Monoclinic BaCa5O6 from first principles

BaCa5O6 was built from BaSr5O6 (C2/m) by replacing Sr by Ca.

Structure relaxed by HSE06 in the program VASP. Also run on that structure: MS2 (VASP). Relaxed separately: r2SCAN (VASP) and the machine-learned potential MACE-MPA-0.

Computing times, on virtual CPUs of a shared Intel Xeon server
Method | k-points | One run
HSE06 (VASP) | 3×3×3 | 15 min on 16 CPUs
r2SCAN (VASP) | 5×5×4 | 5.4 min on 2 CPUs
MS2 (VASP) | 5×5×4 | 10 min on 1 CPU
HSE06+BSE (VASP) | 5×5×4 | 46 min on 16 CPUs
MACE-MPA-0 | n/a | under 1 s on 1 CPU
One run is the wall time to compute the 12-atom cell from scratch, at fixed geometry with those k-points, plus any analysis of its bands, orbitals and charges, which differs between methods. Semilocal runs correct the energies, forces and stresses of HSE06 (VASP) for a coarse k-mesh, and a single run's time leaves them out. The time of a method with +BSE in its name includes its semilocal bands and screening, but not the run whose gap it borrows.

The HSE06 k-mesh is coarse, which can put its gap about 0.05 eV off.

The crystal is monoclinic (C2/m). Its primitive cell in fractional coordinates:
a, b, c = 6.067, 6.067, 6.04 Å; α, β, γ = 99.63°, 99.63°, 120.04°
O 0.2665 0.2665 0.7371
O 0.7335 0.7335 0.2629
O 0.9141 0.5591 0.7438
O 0.0859 0.4409 0.2562
O 0.4409 0.0859 0.2562
O 0.5591 0.9141 0.7438
Ca 0.5 0.5 0.5
Ca 0.6667 0.3333 0
Ca 0.3333 0.6667 0
Ca 0.8299 0.1701 0.5
Ca 0.1701 0.8299 0.5
Ba 0 0 0

Ba has 6 O at 2.60 to 2.62 Å; Ca has 6 O at 2.32 to 2.51 Å.

At 0 K, MACE-MPA-0 finds no imaginary vibration at the zone centre.

Property | HSE06 | r2SCAN | MACE-MPA-0 | MS2
Band gap (eV) | 4.82 | 3.71 | n/a | 3.54
Formation energy (eV/atom) | −2.898 | −3.104 | −2.941 | n/a
Volume per atom (Å³) | 15.11 | 15.14 | 15.45 | n/a
Bulk modulus (GPa) | n/a | n/a | 93 | n/a

In HSE06 the gap is nearly direct. Excitons were added by the Bethe-Salpeter equation (HSE06+BSE, in VASP), on PBEsol bands moved rigidly to the gap of HSE06. The equation's k-mesh and limited bands can put its refractive index 5% off, or 10% near the absorption edge. HSE06's gap is often 1 to 3 eV too narrow in a wide-gap crystal, and about 1 eV in a thin film, which puts the excitons too low by as much, and an index up to 15% too high. In HSE06+BSE, the mean refractive index at 589 nm is 2.01.